Relaxed structures: MnPt3

Biaxial strain was applied to MnPt3 in the (111) plane. Positive strain is tensile. The atoms and the rest of the lattice relaxed, so that the only stress is the imposed one.

MnPt3 (Pm-3m), spin-polarized, relaxed in SCAN (VASP):
{"group": "Pm-3m", "cell": {"a": 3.863}, "sites": [["Mn", "1a", 0, 0, 0], ["Pt", "3c", 0, 0.5, 0.5]]}

MnPt3 (Pm-3m), spin-polarized, relaxed in HSE12s (our DFT code):
{"group": "Pm-3m", "cell": {"a": 3.927}, "sites": [["Mn", "1a", 0, 0, 0], ["Pt", "3c", 0, 0.5, 0.5]]}

MnPt3 (Pm-3m), -1% biaxial strain in the (111) plane, spin-polarized, relaxed in r2SCAN (our DFT code):
{"group": "R-3m", "cell": {"a": 5.473, "c": 6.824}, "sites": [["Mn", "3a", 0, 0, 0], ["Pt", "9e", 0, 0.5, 0]]}

MnPt3 (Pm-3m), -1% biaxial strain in the (111) plane, spin-polarized, relaxed in PBEsol (our DFT code):
{"group": "R-3m", "cell": {"a": 5.423, "c": 6.762}, "sites": [["Mn", "3a", 0, 0, 0], ["Pt", "9e", 0, 0.5, 0]]}

MnPt3 (Pm-3m), -1% biaxial strain in the (111) plane, spin-polarized, relaxed in OFR2 (VASP):
{"group": "R-3m", "cell": {"a": 5.441, "c": 6.787}, "sites": [["Mn", "3a", 0, 0, 0], ["Pt", "9e", 0, 0.5, 0]]}

MnPt3 (Pm-3m), -1% biaxial strain in the (111) plane, spin-polarized, relaxed in SCAN (VASP):
{"group": "R-3m", "cell": {"a": 5.408, "c": 6.742}, "sites": [["Mn", "3a", 0, 0, 0], ["Pt", "9e", 0, 0.5, 0]]}

MnPt3 (Pm-3m), +1% biaxial strain in the (111) plane, spin-polarized, relaxed in r2SCAN (our DFT code):
{"group": "R-3m", "cell": {"a": 5.584, "c": 6.719}, "sites": [["Mn", "3a", 0, 0, 0], ["Pt", "9e", 0, 0.5, 0]]}

MnPt3 (Pm-3m), +1% biaxial strain in the (111) plane, spin-polarized, relaxed in PBEsol (our DFT code):
{"group": "R-3m", "cell": {"a": 5.532, "c": 6.656}, "sites": [["Mn", "3a", 0, 0, 0], ["Pt", "9e", 0, 0.5, 0]]}

MnPt3 (Pm-3m), +1% biaxial strain in the (111) plane, spin-polarized, relaxed in OFR2 (VASP):
{"group": "R-3m", "cell": {"a": 5.551, "c": 6.676}, "sites": [["Mn", "3a", 0, 0, 0], ["Pt", "9e", 0, 0.5, 0]]}

MnPt3 (Pm-3m), +1% biaxial strain in the (111) plane, spin-polarized, relaxed in SCAN (VASP):
{"group": "R-3m", "cell": {"a": 5.518, "c": 6.639}, "sites": [["Mn", "3a", 0, 0, 0], ["Pt", "9e", 0, 0.5, 0]]}

MnPt3 (Pm-3m), +2% biaxial strain in the (111) plane, spin-polarized, relaxed in r2SCAN (our DFT code):
{"group": "R-3m", "cell": {"a": 5.639, "c": 6.668}, "sites": [["Mn", "3a", 0, 0, 0], ["Pt", "9e", 0, 0.5, 0]]}

MnPt3 (Pm-3m), +2% biaxial strain in the (111) plane, spin-polarized, relaxed in PBEsol (our DFT code):
{"group": "R-3m", "cell": {"a": 5.587, "c": 6.605}, "sites": [["Mn", "3a", 0, 0, 0], ["Pt", "9e", 0, 0.5, 0]]}

MnPt3 (Pm-3m), +2% biaxial strain in the (111) plane, spin-polarized, relaxed in AM05 (VASP):
{"group": "R-3m", "cell": {"a": 5.573, "c": 6.591}, "sites": [["Mn", "3a", 0, 0, 0], ["Pt", "9e", 0, 0.5, 0]]}

MnPt3 (Pm-3m), +2% biaxial strain in the (111) plane, spin-polarized, relaxed in OFR2 (VASP):
{"group": "R-3m", "cell": {"a": 5.606, "c": 6.621}, "sites": [["Mn", "3a", 0, 0, 0], ["Pt", "9e", 0, 0.5, 0]]}

MnPt3 (Pm-3m), +2% biaxial strain in the (111) plane, spin-polarized, relaxed in SCAN (VASP):
{"group": "R-3m", "cell": {"a": 5.572, "c": 6.588}, "sites": [["Mn", "3a", 0, 0, 0], ["Pt", "9e", 0, 0.5, 0]]}

MnPt3 (Pm-3m), +2% biaxial strain in the (111) plane, spin-polarized, relaxed in HSE12s (our DFT code):
{"group": "R-3m", "cell": {"a": 5.664, "c": 6.707}, "sites": [["Mn", "3a", 0, 0, 0], ["Pt", "9e", 0, 0.5, 0]]}

MnPt3 (Pm-3m), +2% biaxial strain in the (111) plane, other dimensions held, spin-polarized, relaxed in r2SCAN (our DFT code):
{"group": "R-3m", "cell": {"a": 5.639, "c": 6.771}, "sites": [["Mn", "3a", 0, 0, 0], ["Pt", "9e", 0, 0.5, 0]]}

MnPt3 (Pm-3m), +2% biaxial strain in the (111) plane, other dimensions held, spin-polarized, relaxed in PBEsol (our DFT code):
{"group": "R-3m", "cell": {"a": 5.587, "c": 6.709}, "sites": [["Mn", "3a", 0, 0, 0], ["Pt", "9e", 0, 0.5, 0]]}

MnPt3 (Pm-3m), +2% biaxial strain in the (111) plane, other dimensions held, spin-polarized, relaxed in OFR2 (VASP):
{"group": "R-3m", "cell": {"a": 5.606, "c": 6.731}, "sites": [["Mn", "3a", 0, 0, 0], ["Pt", "9e", 0, 0.5, 0]]}

MnPt3 (Pm-3m), +2% biaxial strain in the (111) plane, other dimensions held, spin-polarized, relaxed in SCAN (VASP):
{"group": "R-3m", "cell": {"a": 5.572, "c": 6.691}, "sites": [["Mn", "3a", 0, 0, 0], ["Pt", "9e", 0, 0.5, 0]]}
